Relaxed structures: LiSnBr3

In LiSnBr3, one Br atom in 18 (next to 1 Li) was replaced by S, Se or I. All runs used one cell of 30 atoms, in which the atoms and the lattice relaxed.

LiSnBr3 (P-1), relaxed in r2SCAN:
{"group": "P-1", "cell": {"a": 4.347, "b": 7.245, "c": 10.212, "alpha": 90.63, "beta": 90.0, "gamma": 90.01}, "sites": [["Br", "2i", 0.2499, 0.265, 0.981], ["Br", "2i", 0.25, 0.9478, 0.6512], ["Br", "2i", 0.25, 0.5516, 0.3358], ["Li", "2i", 0.25, 0.8899, 0.4014], ["Sn", "2i", 0.25, 0.5962, 0.8281]]}

LiSnBr3 (started in P-1), relaxed in PBEsol (doubtful: it relaxed to a cell whose proportions differ from the given one's by over 8%):
{"group": "P2_1/m", "cell": {"a": 7.214, "b": 4.303, "c": 10.003, "beta": 90.05}, "sites": [["Br", "2e", 0.0523, 0.25, 0.6536], ["Br", "2e", 0.2623, 0.75, 0.0145], ["Br", "2e", 0.4514, 0.25, 0.3401], ["Li", "2e", 0.1139, 0.25, 0.4007], ["Sn", "2e", 0.4023, 0.25, 0.8272]]}

LiSnBr3 (P-1), relaxed in r2SCAN+SOC:
{"group": "P-1", "cell": {"a": 4.343, "b": 7.249, "c": 10.22, "alpha": 90.78, "beta": 90.0, "gamma": 90.01}, "sites": [["Br", "2i", 0.2499, 0.2652, 0.9799], ["Br", "2i", 0.25, 0.9473, 0.651], ["Br", "2i", 0.25, 0.5516, 0.3356], ["Li", "2i", 0.25, 0.8903, 0.4013], ["Sn", "2i", 0.25, 0.596, 0.8284]]}

LiSnBr3 (P-1), relaxed in HSE06:
{"group": "P-1", "cell": {"a": 4.367, "b": 7.383, "c": 10.343, "alpha": 90.79, "beta": 90.0, "gamma": 90.01}, "sites": [["Br", "2i", 0.2499, 0.2758, 0.9833], ["Br", "2i", 0.25, 0.9425, 0.6479], ["Br", "2i", 0.25, 0.5646, 0.3279], ["Li", "2i", 0.25, 0.8975, 0.4013], ["Sn", "2i", 0.25, 0.5905, 0.8272]]}

LiSnBr3 (P-1), relaxed in r2SCANh:
{"group": "P-1", "cell": {"a": 4.339, "b": 7.251, "c": 10.243, "alpha": 88.7, "beta": 89.99, "gamma": 89.97}, "sites": [["Br", "2i", 0.2497, 0.7315, 0.9765], ["Br", "2i", 0.2499, 0.4479, 0.3339], ["Br", "2i", 0.2499, 0.0527, 0.65], ["Li", "2i", 0.2499, 0.1085, 0.4013], ["Sn", "2i", 0.25, 0.4035, 0.8289]]}

S substituting for Br (next to 1 Li) in LiSnBr3 (P-1), 1 in 18, spin-polarized, relaxed in PBEsol (doubtful: it relaxed to a cell whose proportions differ from the given one's by over 8%):
30
Lattice="6.8555 -4.3744 -0.0324 -0.2807 4.3476 9.9547 -6.8083 -8.6761 0.037" pbc="T T T"
Br 1.489 -3.434 0.026
Br -5.092 -7.291 0.131
Br -1.914 -9.785 0.184
Sn -2.533 -3.503 1.781
Sn 3.882 -3.302 1.791
Sn -2.896 -7.317 1.913
Br -0.348 -7.601 3.312
S -3.525 -5.359 3.291
Br 6.461 -3.253 3.262
Br 3.295 -5.818 3.436
Br 3.094 -0.743 3.513
Br -0.06 -3.342 3.553
Li 0.961 -9.777 3.87
Li 0.687 -1.012 4.133
Li 0.926 -5.565 4.151
Li -1.138 1.166 5.742
Li -1.116 -7.63 5.784
Li -0.881 -3.354 5.971
Br 3.309 -3.178 6.264
Br 0.073 -9.756 6.351
Br -3.473 -7.439 6.646
Br 0.178 -5.591 6.623
Br -3.319 -3.521 6.586
Br -0.099 -0.999 6.567
Sn 2.719 -5.459 8.1
Sn 2.461 -1.054 8.237
Sn -4.499 -5.409 8.37
Br 1.651 -3.435 9.931
Br 4.826 -0.65 9.879
Br -1.764 -1.503 9.959

Se substituting for Br (next to 1 Li) in LiSnBr3 (P-1), 1 in 18, spin-polarized, relaxed in PBEsol (doubtful: it relaxed to a cell whose proportions differ from the given one's by over 8%):
30
Lattice="6.9627 -4.3749 -0.0315 -0.2839 4.3369 9.9462 -6.9092 -8.6593 0.0424" pbc="T T T"
Br 1.949 -7.76 0.02
Br 1.563 -3.4 0.026
Br -1.939 -9.727 0.177
Br -5.172 -7.346 0.158
Sn -2.598 -3.446 1.77
Sn 3.953 -3.298 1.777
Sn -2.945 -7.344 1.907
Br -0.377 -7.617 3.282
Br 6.525 -3.287 3.278
Br 3.29 -5.764 3.413
Se -3.566 -5.341 3.465
Br -0.101 -3.318 3.506
Br 3.129 -0.79 3.503
Li 0.858 -9.786 3.851
Li 0.889 -5.555 4.076
Li 0.715 -1.02 4.098
Li -1.109 -7.619 5.781
Li -1.085 1.136 5.795
Li -0.898 -3.348 5.941
Br 0.117 -9.74 6.357
Br 3.474 -3.213 6.358
Br -0.015 -1.033 6.546
Br 0.189 -5.571 6.559
Br -3.337 -3.468 6.587
Br -3.472 -7.462 6.659
Sn 2.715 -5.464 8.13
Sn 2.525 -1.07 8.241
Sn -4.525 -5.401 8.342
Br -1.863 -1.456 9.924
Br 4.9 -0.663 9.854

I substituting for Br (next to 1 Li) in LiSnBr3 (P-1), 1 in 18, relaxed in r2SCAN:
30
Lattice="7.2932 -4.4009 0.1332 -0.0683 4.3619 10.2709 -7.2387 -8.7092 -0.1216" pbc="T T T"
Br -5.257 -7.708 0.108
Br 1.915 -3.257 0.173
Br 2.013 -7.67 0.301
Sn -2.851 -7.676 1.692
Sn -2.875 -3.227 1.679
Sn 4.299 -3.311 1.811
I -3.95 -5.465 3.536
Br 3.26 -5.512 3.476
Br 3.27 -1.027 3.478
Br -0.396 -7.65 3.62
Br -0.312 -3.271 3.584
Br 6.805 -3.349 3.699
Li 0.806 -1.067 4.115
Li 0.619 -9.864 4.182
Li 0.809 -5.473 4.156
Li -0.767 -3.271 6.12
Li -0.872 1.061 6.141
Li -0.805 -7.653 6.184
Br 0.324 -9.861 6.716
Br 0.369 -5.468 6.688
Br 0.386 -1.07 6.665
Br -3.276 -7.706 6.788
Br -3.213 -3.209 6.836
Br 3.967 -3.309 6.916
Sn -4.344 -5.451 8.435
Sn 2.939 -5.472 8.584
Sn 2.879 -1.096 8.551
Br -1.965 -5.568 9.987
Br -1.972 -1.029 9.996
Br 5.28 -0.996 10.153

I substituting for Br (next to 1 Li) in LiSnBr3 (P-1), 1 in 18, relaxed in PBEsol (doubtful: it relaxed to a cell whose proportions differ from the given one's by over 8%):
30
Lattice="7.3383 -4.3292 0.0491 -0.1672 4.3161 10.0154 -7.3263 -8.6381 -0.0408" pbc="T T T"
Br -5.352 -7.584 0.037
Br 2.002 -7.567 0.128
Br 1.928 -3.228 0.052
Sn -2.986 -7.59 1.689
Sn -2.962 -3.2 1.704
Sn 4.262 -3.248 1.767
Br 3.174 -5.442 3.39
Br 3.174 -1.031 3.383
Br -0.524 -7.547 3.507
I -4.117 -5.401 3.522
Br 6.776 -3.287 3.526
Br -0.437 -3.242 3.48
Li 0.522 -9.742 4.038
Li 0.736 -5.415 4.008
Li 0.733 -1.068 3.99
Li -0.834 -3.244 6.018
Li -0.905 1.05 6.039
Li -0.883 -7.552 6.066
Br -7.069 -5.412 6.523
Br 0.352 -5.409 6.548
Br 0.352 -1.075 6.534
Br -3.337 -7.599 6.609
Br 3.989 -3.254 6.647
Br -3.266 -3.216 6.661
Sn -4.458 -5.413 8.214
Sn 2.899 -5.405 8.293
Sn 2.876 -1.086 8.277
Br -2.117 -5.505 9.866
Br -2.089 -1.065 9.902
Br 5.234 -0.992 9.938

I substituting for Br (next to 1 Li) in LiSnBr3 (P-1), 1 in 18, relaxed in r2SCAN+SOC:
30
Lattice="7.2923 -4.4027 0.1344 -0.0684 4.3613 10.2874 -7.2335 -8.7055 -0.1228" pbc="T T T"
Br -5.251 -7.706 0.112
Br 1.915 -3.259 0.18
Br 2.015 -7.673 0.306
Sn -2.846 -7.675 1.693
Sn -2.873 -3.227 1.677
Sn 4.3 -3.314 1.81
I -3.945 -5.464 3.537
Br 3.262 -5.511 3.476
Br 3.271 -1.028 3.478
Br -0.391 -7.648 3.627
Br -0.31 -3.27 3.592
Br 6.806 -3.351 3.709
Li 0.807 -1.067 4.125
Li 0.62 -9.862 4.192
Li 0.812 -5.47 4.165
Li -0.766 -3.271 6.127
Li -0.872 1.061 6.148
Li -0.8 -7.653 6.192
Br 0.328 -9.86 6.724
Br 0.37 -5.466 6.696
Br 0.385 -1.071 6.675
Br -3.273 -7.705 6.803
Br 3.966 -3.308 6.933
Br -3.212 -3.208 6.851
Sn -4.337 -5.447 8.453
Sn 2.941 -5.471 8.602
Sn 2.879 -1.096 8.567
Br -1.959 -5.565 9.997
Br -1.971 -1.026 10.006
Br 5.279 -0.997 10.164

I substituting for Br (next to 1 Li) in LiSnBr3 (P-1), 1 in 18, relaxed in HSE06:
30
Lattice="7.4695 -4.4242 0.114 -0.1074 4.3713 10.3803 -7.4021 -8.7357 -0.0933" pbc="T T T"
Br -5.298 -7.695 0.067
Br 2.056 -3.3 0.142
Br 2.152 -7.721 0.212
Sn -2.988 -7.704 1.749
Sn -3.003 -3.241 1.732
Sn 4.344 -3.328 1.832
Br 3.202 -5.53 3.41
Br 3.198 -1.05 3.414
I -4.162 -5.478 3.529
Br -0.466 -7.678 3.69
Br -0.397 -3.292 3.661
Br 6.924 -3.369 3.769
Li 0.57 -9.896 4.24
Li 0.754 -5.495 4.197
Li 0.738 -1.08 4.169
Li -0.746 -3.299 6.205
Li -0.837 1.066 6.221
Li -0.784 -7.674 6.256
Br 0.418 -5.493 6.737
Br 0.41 -1.088 6.721
Br 0.357 -9.883 6.769
Br -3.26 -7.711 6.939
Br -3.192 -3.271 6.997
Br 4.181 -3.321 7.061
Sn -4.41 -5.467 8.518
Sn 2.995 -1.108 8.608
Sn 3.058 -5.504 8.651
Br -2.12 -5.573 10.153
Br -2.122 -1.05 10.189
Br 5.3 -1.023 10.29

I substituting for Br (next to 1 Li) in LiSnBr3 (P-1), 1 in 18, relaxed in r2SCANh:
30
Lattice="7.2907 -4.4148 0.1636 -0.0385 4.3555 10.31 -7.2077 -8.6895 -0.1459" pbc="T T T"
Br -5.203 -7.709 0.123
Br 1.939 -3.264 0.218
Br 2.047 -7.689 0.352
Sn -2.809 -7.673 1.695
Sn -2.853 -3.225 1.665
Sn 4.312 -3.328 1.822
I -3.91 -5.461 3.522
Br 3.276 -5.515 3.475
Br 3.285 -1.026 3.485
Br -0.359 -7.654 3.648
Br -0.28 -3.27 3.61
Br 6.821 -3.367 3.753
Li 0.82 -1.065 4.141
Li 0.654 -9.864 4.214
Li 0.828 -5.47 4.184
Li -0.732 -3.272 6.135
Li -0.761 -7.656 6.204
Li -0.847 1.06 6.154
Br 0.363 -9.858 6.737
Br 0.394 -5.466 6.705
Br 0.407 -1.069 6.683
Br -3.234 -7.711 6.824
Br -3.176 -3.202 6.874
Br 3.991 -3.317 6.985
Sn -4.293 -5.433 8.47
Sn 2.973 -5.475 8.641
Sn 2.897 -1.098 8.597
Br -1.926 -5.558 9.985
Br -1.95 -1.012 9.992
Br 5.286 -1.002 10.184
